Cs2LaReN4 (I-4)

This crystal was built from Rb2LaReN4 (I-4) by replacing Rb by Cs.

We optimised the atoms and lattice with plane-wave HSE06 in VASP, keeping the symmetry. We then ran LAK (VASP) on the result. For comparison we relaxed it with r2SCAN (VASP) and the machine-learned potential SevenNet-0+D3(BJ).

Computing times, on virtual CPUs of a shared Intel Xeon server
Method | k-points | One run
HSE06 (VASP) | 3×3×3 | 5.8 min on 12 CPUs
r2SCAN (VASP) | 5×5×5 | 3.1 min on 2 CPUs
LAK (VASP) | 5×5×5 | 8 min on 1 CPU
HSEsol (VASP) | 3×3×3 | 6 min on 6 CPUs
SevenNet-0+D3(BJ) | n/a | under 1 s on 1 CPU
One run is the wall time to compute the 8-atom cell from scratch, at fixed geometry with those k-points, plus any analysis of its bands, orbitals and charges, which differs between methods. Semilocal runs correct the energies, forces and stresses of HSE06 (VASP) for a coarse k-mesh, and a single run's time leaves them out.

A machine-learned potential finds that this structure, once disturbed, distorts and gains at least 5 meV per atom. Spin-orbit coupling is left out of the properties listed below, though the crystal holds Re. The HSE06 k-mesh is coarse, which can put its gap about 0.05 eV off.

data_Cs2LaReN4
_symmetry_space_group_name_H-M 'I-4'
_symmetry_Int_Tables_number 82
_cell_length_a 6.474
_cell_length_b 6.474
_cell_length_c 8.947
_cell_angle_alpha 90
_cell_angle_beta 90
_cell_angle_gamma 90
loop_
_atom_site_label
_atom_site_fract_x
_atom_site_fract_y
_atom_site_fract_z
N1 0.104 0.2934 0.3649
Cs1 0 0 0
Cs2 0.5 0 0.25
La1 0 0 0.5
Re1 0 0.5 0.25

Re has 4 N at 1.82 Å.

At 0 K, SevenNet-0+D3(BJ) finds almost no stiffness against one strain.

Property | HSE06 | r2SCAN | SevenNet-0+D3(BJ) | LAK
Band gap (eV) | 2.81 | 2.16 | n/a | 2.28
Formation energy (eV/atom) | −0.577 | −0.768 | −0.739 | n/a
Volume per atom (Å³) | 23.44 | 23.33 | 22.30 | n/a
Harmonic-mean electron mass (m_e) | n/a | 0.602 | n/a | n/a

In HSE06 the gap is direct; the valence edge is mainly N p; the conduction edge is mainly Re d and La d. The Bethe-Salpeter method HSE06+BSE in the program VASP has no result, as it failed a test of convergence.